Relaxed structures: CdSnO2

In CdSnO2 at 2 GPa, every Cd atom was replaced by Mg, Cu or Zn. Each began in the structure of CdSnO2, and the atoms and the lattice relaxed at 2 GPa within its symmetry.

CdSnO2 (P4mm), at 2 GPa, relaxed in PBE+D3(BJ):
{"group": "P4mm", "cell": {"a": 3.929, "c": 4.153}, "sites": [["Cd", "1a", 0, 0, 0.2502], ["O", "2c", 0, 0.5, 0.9952], ["Sn", "1b", 0.5, 0.5, 0.7593]]}

CuSnO2 (P4mm), at 2 GPa, relaxed in PBE+D3(BJ):
{"group": "P4mm", "cell": {"a": 3.849, "c": 3.834}, "sites": [["Cu", "1a", 0, 0, 0.1419], ["O", "2c", 0, 0.5, 0.055], ["Sn", "1b", 0.5, 0.5, 0.7481]]}
